Crystal record: Cs2AuCl (P4/mmm)

The starting structure is a calculated one from the Alexandria database (agm001140909).

We optimised the atoms and lattice with plane-wave HSE06 in VASP, keeping the symmetry. For comparison we relaxed it with r2SCAN (VASP), the machine-learned potential SevenNet-l3i5 and r2SCAN+D3(BJ) (VASP).

Computing times, on virtual CPUs of a shared AMD EPYC server
Method | k-points | One run
HSE06 (VASP) | 4×4×2 | 4 min on 1 CPU
r2SCAN (VASP) | 7×7×3 | 50 s on 1 CPU
r2SCAN+D3(BJ) (VASP) | 7×7×3 | 66 s on 1 CPU
DD-RSH-CAM (VASP) | 4×4×2 | 2.6 min on 2 CPUs
SevenNet-l3i5 | n/a | under 1 s on 1 CPU
One run is the wall time to compute the 4-atom cell from scratch, at fixed geometry with those k-points, plus any analysis of its bands, orbitals and charges, which differs between methods. One run of DD-RSH-CAM (VASP) leaves out the run for its permittivity. Semilocal runs correct the energies, forces and stresses of HSE06 (VASP) for a coarse k-mesh, and a single run's time leaves them out.

The HSE06 k-mesh is coarse, which can put its gap about 0.05 eV off.

The crystal is tetragonal (P4/mmm). Its primitive cell in extended XYZ format, in Å:
4
Lattice="4.2507 0 0 0 4.2507 0 0 0 8.6718" pbc="T T T"
Cl 2.125 2.125 4.336
Cs 0 0 2.283
Cs 0 0 6.389
Au 2.125 2.125 0

Band gap (eV): HSE06 gives 2.55, r2SCAN gives 2.58, r2SCAN+D3(BJ) gives 2.59
Formation energy (eV/atom): HSE06 gives −1.143, r2SCAN gives −1.296, SevenNet-l3i5 gives −1.125, r2SCAN+D3(BJ) gives −1.311
Volume per atom (Å³): HSE06 gives 39.17, r2SCAN gives 37.39, SevenNet-l3i5 gives 40.32, r2SCAN+D3(BJ) gives 36.26
Bulk modulus (GPa): SevenNet-l3i5 gives 12
Harmonic-mean electron mass (m_e): r2SCAN gives 0.384
Harmonic-mean hole mass (m_e): r2SCAN gives 0.62
Shear modulus (GPa): SevenNet-l3i5 gives 6
Debye temperature from elasticity (K): SevenNet-l3i5 gives 101
Highest TO phonon at Γ (cm⁻¹): HSE06 gives 100, r2SCAN gives 113, SevenNet-l3i5 gives 94

In HSE06 the gap is indirect; the valence edge is mainly Au s; the conduction edge is mainly Au p and Cs s. Local-orbital LDA in the program SIESTA disagrees on the volume per atom, giving 30.86 Å³. PBEsol in the program VASP disagrees on the Debye temperature from elasticity, giving 131 K.

At 0 K, HSE06 finds no imaginary vibration at the zone centre.